Relaxed structures: Ru6Al4SiGe

A uniaxial stress strained Ru6Al4SiGe along [100]. Positive strain is tensile. Indices refer to the conventional cell of the ordered crystal (C2/m). The atoms and the rest of the lattice relaxed, so that the only stress is the imposed one.

Ru6Al4SiGe (C2/m), relaxed in TM (VASP):
{"group": "C2/m", "cell": {"a": 8.397, "b": 5.934, "c": 6.625, "beta": 108.47}, "sites": [["Al", "4i", 0.1646, 0, 0.659], ["Al", "4i", 0.165, 0.5, 0.6597], ["Ge", "2a", 0, 0, 0], ["Ru", "4e", 0.25, 0.25, 0], ["Ru", "8j", 0.0807, 0.2523, 0.3229], ["Si", "2b", 0, 0.5, 0]]}

Ru6Al4SiGe (C2/m), relaxed in TPSS (VASP):
{"group": "C2/m", "cell": {"a": 8.433, "b": 5.954, "c": 6.654, "beta": 108.48}, "sites": [["Al", "4i", 0.1647, 0, 0.6589], ["Al", "4i", 0.1648, 0.5, 0.6595], ["Ge", "2a", 0, 0, 0], ["Ru", "4e", 0.25, 0.25, 0], ["Ru", "8j", 0.0806, 0.2524, 0.3224], ["Si", "2b", 0, 0.5, 0]]}

Ru6Al4SiGe (C2/m), -1% uniaxial strain along [100], relaxed in r2SCAN (VASP):
{"group": "C2/m", "cell": {"a": 8.324, "b": 5.957, "c": 6.642, "beta": 108.28}, "sites": [["Al", "4i", 0.1646, 0.5, 0.6591], ["Al", "4i", 0.1648, 0, 0.6587], ["Ge", "2a", 0, 0, 0], ["Ru", "4e", 0.25, 0.25, 0], ["Ru", "8j", 0.0807, 0.2521, 0.3227], ["Si", "2b", 0, 0.5, 0]]}

Ru6Al4SiGe (C2/m), -1% uniaxial strain along [100], relaxed in PBEsol (VASP):
{"group": "C2/m", "cell": {"a": 8.308, "b": 5.942, "c": 6.629, "beta": 108.25}, "sites": [["Al", "4i", 0.1646, 0, 0.6585], ["Al", "4i", 0.1648, 0.5, 0.659], ["Ge", "2a", 0, 0, 0], ["Ru", "4e", 0.25, 0.25, 0], ["Ru", "8j", 0.0806, 0.2522, 0.3223], ["Si", "2b", 0, 0.5, 0]]}

Ru6Al4SiGe (C2/m), -0.5% uniaxial strain along [100], relaxed in r2SCAN (VASP):
{"group": "C2/m", "cell": {"a": 8.367, "b": 5.948, "c": 6.638, "beta": 108.39}, "sites": [["Al", "4i", 0.1646, 0.5, 0.6592], ["Al", "4i", 0.1648, 0, 0.6588], ["Ge", "2a", 0, 0, 0], ["Ru", "4e", 0.25, 0.25, 0], ["Ru", "8j", 0.0807, 0.2521, 0.3226], ["Si", "2b", 0, 0.5, 0]]}

Ru6Al4SiGe (C2/m), -0.5% uniaxial strain along [100], relaxed in PBEsol (VASP):
{"group": "C2/m", "cell": {"a": 8.35, "b": 5.932, "c": 6.625, "beta": 108.36}, "sites": [["Al", "4i", 0.1646, 0, 0.6585], ["Al", "4i", 0.1648, 0.5, 0.6591], ["Ge", "2a", 0, 0, 0], ["Ru", "4e", 0.25, 0.25, 0], ["Ru", "8j", 0.0805, 0.2522, 0.3222], ["Si", "2b", 0, 0.5, 0]]}

Ru6Al4SiGe (C2/m), +0.5% uniaxial strain along [100], relaxed in r2SCAN (VASP):
{"group": "C2/m", "cell": {"a": 8.451, "b": 5.931, "c": 6.63, "beta": 108.6}, "sites": [["Al", "4i", 0.1646, 0.5, 0.6595], ["Al", "4i", 0.1649, 0, 0.659], ["Ge", "2a", 0, 0, 0], ["Ru", "4e", 0.25, 0.25, 0], ["Ru", "8j", 0.0807, 0.2522, 0.3224], ["Si", "2b", 0, 0.5, 0]]}

Ru6Al4SiGe (C2/m), +0.5% uniaxial strain along [100], relaxed in PBEsol (VASP):
{"group": "C2/m", "cell": {"a": 8.433, "b": 5.914, "c": 6.617, "beta": 108.56}, "sites": [["Al", "4i", 0.1647, 0, 0.6587], ["Al", "4i", 0.1648, 0.5, 0.6594], ["Ge", "2a", 0, 0, 0], ["Ru", "4e", 0.25, 0.25, 0], ["Ru", "8j", 0.0805, 0.2523, 0.322], ["Si", "2b", 0, 0.5, 0]]}

Ru6Al4SiGe (C2/m), +1% uniaxial strain along [100], relaxed in r2SCAN (VASP):
{"group": "C2/m", "cell": {"a": 8.493, "b": 5.924, "c": 6.626, "beta": 108.71}, "sites": [["Al", "4i", 0.1646, 0.5, 0.6596], ["Al", "4i", 0.1649, 0, 0.659], ["Ge", "2a", 0, 0, 0], ["Ru", "4e", 0.25, 0.25, 0], ["Ru", "8j", 0.0806, 0.2522, 0.3223], ["Si", "2b", 0, 0.5, 0]]}

Ru6Al4SiGe (C2/m), +1% uniaxial strain along [100], relaxed in PBEsol (VASP):
{"group": "C2/m", "cell": {"a": 8.475, "b": 5.906, "c": 6.614, "beta": 108.66}, "sites": [["Al", "4i", 0.1647, 0, 0.6588], ["Al", "4i", 0.1649, 0.5, 0.6595], ["Ge", "2a", 0, 0, 0], ["Ru", "4e", 0.25, 0.25, 0], ["Ru", "8j", 0.0804, 0.2523, 0.3219], ["Si", "2b", 0, 0.5, 0]]}

Ru6Al4SiGe (C2/m), +1% uniaxial strain along [100], relaxed in TM (VASP):
{"group": "C2/m", "cell": {"a": 8.481, "b": 5.916, "c": 6.619, "beta": 108.67}, "sites": [["Al", "4i", 0.1647, 0, 0.6592], ["Al", "4i", 0.165, 0.5, 0.6599], ["Ge", "2a", 0, 0, 0], ["Ru", "4e", 0.25, 0.25, 0], ["Ru", "8j", 0.0807, 0.2524, 0.3227], ["Si", "2b", 0, 0.5, 0]]}

Ru6Al4SiGe (C2/m), +1% uniaxial strain along [100], relaxed in TPSS (VASP):
{"group": "C2/m", "cell": {"a": 8.517, "b": 5.936, "c": 6.648, "beta": 108.69}, "sites": [["Al", "4i", 0.1648, 0, 0.6591], ["Al", "4i", 0.1648, 0.5, 0.6597], ["Ge", "2a", 0, 0, 0], ["Ru", "4e", 0.25, 0.25, 0], ["Ru", "8j", 0.0806, 0.2524, 0.3222], ["Si", "2b", 0, 0.5, 0]]}

Ru6Al4SiGe (C2/m), +1% uniaxial strain along [100], other dimensions held, relaxed in r2SCAN (VASP):
{"group": "C2/m", "cell": {"a": 8.493, "b": 5.94, "c": 6.64, "beta": 108.67}, "sites": [["Al", "4i", 0.1646, 0.5, 0.6594], ["Al", "4i", 0.1649, 0, 0.6589], ["Ge", "2a", 0, 0, 0], ["Ru", "4e", 0.25, 0.25, 0], ["Ru", "8j", 0.0806, 0.2522, 0.3222], ["Si", "2b", 0, 0.5, 0]]}

Ru6Al4SiGe (C2/m), +1% uniaxial strain along [100], other dimensions held, relaxed in PBEsol (VASP):
{"group": "C2/m", "cell": {"a": 8.475, "b": 5.923, "c": 6.628, "beta": 108.63}, "sites": [["Al", "4i", 0.1647, 0, 0.6587], ["Al", "4i", 0.1648, 0.5, 0.6593], ["Ge", "2a", 0, 0, 0], ["Ru", "4e", 0.25, 0.25, 0], ["Ru", "8j", 0.0804, 0.2523, 0.3217], ["Si", "2b", 0, 0.5, 0]]}
